Relaxed structures: K3GaH6

In K3GaH6, a fraction x of the K atoms was replaced by Na. Every composition used one cell of 10 atoms with 3 of these sites, and the atoms and the lattice relaxed.

K3GaH6 (Fm-3m), unstable to distortion according to a learned potential, relaxed in HSE06 (VASP):
{"group": "Fm-3m", "cell": {"a": 8.546}, "sites": [["Ga", "4b", 0, 0, 0.5], ["H", "24e", 0, 0, 0.2917], ["K", "4a", 0, 0, 0], ["K", "8c", 0.25, 0.25, 0.25]]}

K3GaH6 (Fm-3m), unstable to distortion according to a learned potential, relaxed in PBEsol (ABINIT):
{"group": "Fm-3m", "cell": {"a": 8.443}, "sites": [["Ga", "4b", 0, 0, 0.5], ["H", "24e", 0, 0, 0.29], ["K", "4a", 0, 0, 0], ["K", "8c", 0.25, 0.25, 0.25]]}

K3GaH6 (Fm-3m), unstable to distortion according to a learned potential, relaxed in r2SCAN (VASP):
{"group": "Fm-3m", "cell": {"a": 8.488}, "sites": [["Ga", "4b", 0, 0, 0.5], ["H", "24e", 0, 0, 0.2916], ["K", "4a", 0, 0, 0], ["K", "8c", 0.25, 0.25, 0.25]]}

K3GaH6 (Fm-3m), unstable to distortion according to a learned potential, relaxed in PBEsol+D3(BJ) (GPAW):
{"group": "Fm-3m", "cell": {"a": 8.307}, "sites": [["Ga", "4b", 0, 0, 0.5], ["H", "24e", 0, 0, 0.2859], ["K", "4a", 0, 0, 0], ["K", "8c", 0.25, 0.25, 0.25]]}

K3GaH6 (Fm-3m), unstable to distortion according to a learned potential, relaxed in SG4 (VASP):
{"group": "Fm-3m", "cell": {"a": 8.468}, "sites": [["Ga", "4b", 0, 0, 0.5], ["H", "24e", 0, 0, 0.2907], ["K", "4a", 0, 0, 0], ["K", "8c", 0.25, 0.25, 0.25]]}

K3GaH6 (Fm-3m), unstable to distortion according to a learned potential, relaxed in r2SCAN+D3(BJ) (GPAW):
{"group": "Fm-3m", "cell": {"a": 8.403}, "sites": [["Ga", "4b", 0, 0, 0.5], ["H", "24e", 0, 0, 0.2887], ["K", "4a", 0, 0, 0], ["K", "8c", 0.25, 0.25, 0.25]]}

K3GaH6 (Fm-3m), unstable to distortion according to a learned potential, relaxed in HSE12s (VASP):
{"group": "Fm-3m", "cell": {"a": 8.521}, "sites": [["Ga", "4b", 0, 0, 0.5], ["H", "24e", 0, 0, 0.2917], ["K", "4a", 0, 0, 0], ["K", "8c", 0.25, 0.25, 0.25]]}

K2NaGaH6 (Fm-3m), relaxed in PBEsol (ABINIT):
{"group": "Fm-3m", "cell": {"a": 8.021}, "sites": [["Ga", "4b", 0, 0, 0.5], ["H", "24e", 0, 0, 0.2785], ["K", "8c", 0.25, 0.25, 0.25], ["Na", "4a", 0, 0, 0]]}

K2NaGaH6 (Fm-3m), relaxed in r2SCAN (VASP):
{"group": "Fm-3m", "cell": {"a": 8.048}, "sites": [["Ga", "4b", 0, 0, 0.5], ["H", "24e", 0, 0, 0.2796], ["K", "8c", 0.25, 0.25, 0.25], ["Na", "4a", 0, 0, 0]]}

K2NaGaH6 (Fm-3m), relaxed in PBEsol+D3(BJ) (GPAW):
{"group": "Fm-3m", "cell": {"a": 7.886}, "sites": [["Ga", "4b", 0, 0, 0.5], ["H", "24e", 0, 0, 0.2739], ["K", "8c", 0.25, 0.25, 0.25], ["Na", "4a", 0, 0, 0]]}

K2NaGaH6 (Fm-3m), relaxed in SG4 (VASP):
{"group": "Fm-3m", "cell": {"a": 8.035}, "sites": [["Ga", "4b", 0, 0, 0.5], ["H", "24e", 0, 0, 0.279], ["K", "8c", 0.25, 0.25, 0.25], ["Na", "4a", 0, 0, 0]]}

K2NaGaH6 (Fm-3m), relaxed in r2SCAN+D3(BJ) (GPAW):
{"group": "Fm-3m", "cell": {"a": 7.978}, "sites": [["Ga", "4b", 0, 0, 0.5], ["H", "24e", 0, 0, 0.2768], ["K", "8c", 0.25, 0.25, 0.25], ["Na", "4a", 0, 0, 0]]}

K2NaGaH6 (Fm-3m), relaxed in HSE12s (VASP):
{"group": "Fm-3m", "cell": {"a": 8.085}, "sites": [["Ga", "4b", 0, 0, 0.5], ["H", "24e", 0, 0, 0.28], ["K", "8c", 0.25, 0.25, 0.25], ["Na", "4a", 0, 0, 0]]}

KNa2GaH6 (Fm-3m), unstable to distortion according to a learned potential, relaxed in PBEsol (ABINIT):
{"group": "Fm-3m", "cell": {"a": 8.27}, "sites": [["Ga", "4b", 0, 0, 0.5], ["H", "24e", 0, 0, 0.2865], ["K", "4a", 0, 0, 0], ["Na", "8c", 0.25, 0.25, 0.25]]}

KNa2GaH6 (Fm-3m), unstable to distortion according to a learned potential, relaxed in r2SCAN (VASP):
{"group": "Fm-3m", "cell": {"a": 8.285}, "sites": [["Ga", "4b", 0, 0, 0.5], ["H", "24e", 0, 0, 0.2878], ["K", "4a", 0, 0, 0], ["Na", "8c", 0.25, 0.25, 0.25]]}

KNa2GaH6 (Fm-3m), unstable to distortion according to a learned potential, relaxed in PBEsol+D3(BJ) (GPAW):
{"group": "Fm-3m", "cell": {"a": 8.161}, "sites": [["Ga", "4b", 0, 0, 0.5], ["H", "24e", 0, 0, 0.2827], ["K", "4a", 0, 0, 0], ["Na", "8c", 0.25, 0.25, 0.25]]}

KNa2GaH6 (Fm-3m), unstable to distortion according to a learned potential, relaxed in SG4 (VASP):
{"group": "Fm-3m", "cell": {"a": 8.284}, "sites": [["Ga", "4b", 0, 0, 0.5], ["H", "24e", 0, 0, 0.2871], ["K", "4a", 0, 0, 0], ["Na", "8c", 0.25, 0.25, 0.25]]}

KNa2GaH6 (Fm-3m), unstable to distortion according to a learned potential, relaxed in r2SCAN+D3(BJ) (GPAW):
{"group": "Fm-3m", "cell": {"a": 8.23}, "sites": [["Ga", "4b", 0, 0, 0.5], ["H", "24e", 0, 0, 0.2853], ["K", "4a", 0, 0, 0], ["Na", "8c", 0.25, 0.25, 0.25]]}

KNa2GaH6 (Fm-3m), unstable to distortion according to a learned potential, relaxed in HSE12s (VASP):
{"group": "Fm-3m", "cell": {"a": 8.327}, "sites": [["Ga", "4b", 0, 0, 0.5], ["H", "24e", 0, 0, 0.288], ["K", "4a", 0, 0, 0], ["Na", "8c", 0.25, 0.25, 0.25]]}

Na3GaH6 (Fm-3m), unstable to distortion according to a learned potential, relaxed in PBEsol (ABINIT):
{"group": "Fm-3m", "cell": {"a": 7.743}, "sites": [["Ga", "4b", 0, 0, 0.5], ["H", "24e", 0, 0, 0.2727], ["Na", "4a", 0, 0, 0], ["Na", "8c", 0.25, 0.25, 0.25]]}

Na3GaH6 (Fm-3m), unstable to distortion according to a learned potential, relaxed in r2SCAN (VASP):
{"group": "Fm-3m", "cell": {"a": 7.719}, "sites": [["Ga", "4b", 0, 0, 0.5], ["H", "24e", 0, 0, 0.2731], ["Na", "4a", 0, 0, 0], ["Na", "8c", 0.25, 0.25, 0.25]]}

Na3GaH6 (Fm-3m), unstable to distortion according to a learned potential, relaxed in PBEsol+D3(BJ) (GPAW):
{"group": "Fm-3m", "cell": {"a": 7.637}, "sites": [["Ga", "4b", 0, 0, 0.5], ["H", "24e", 0, 0, 0.2687], ["Na", "4a", 0, 0, 0], ["Na", "8c", 0.25, 0.25, 0.25]]}

Na3GaH6 (Fm-3m), unstable to distortion according to a learned potential, relaxed in SG4 (VASP):
{"group": "Fm-3m", "cell": {"a": 7.744}, "sites": [["Ga", "4b", 0, 0, 0.5], ["H", "24e", 0, 0, 0.2729], ["Na", "4a", 0, 0, 0], ["Na", "8c", 0.25, 0.25, 0.25]]}

Na3GaH6 (Fm-3m), unstable to distortion according to a learned potential, relaxed in r2SCAN+D3(BJ) (GPAW):
{"group": "Fm-3m", "cell": {"a": 7.681}, "sites": [["Ga", "4b", 0, 0, 0.5], ["H", "24e", 0, 0, 0.2709], ["Na", "4a", 0, 0, 0], ["Na", "8c", 0.25, 0.25, 0.25]]}

Na3GaH6 (Fm-3m), unstable to distortion according to a learned potential, relaxed in HSE12s (VASP):
{"group": "Fm-3m", "cell": {"a": 7.753}, "sites": [["Ga", "4b", 0, 0, 0.5], ["H", "24e", 0, 0, 0.2735], ["Na", "4a", 0, 0, 0], ["Na", "8c", 0.25, 0.25, 0.25]]}
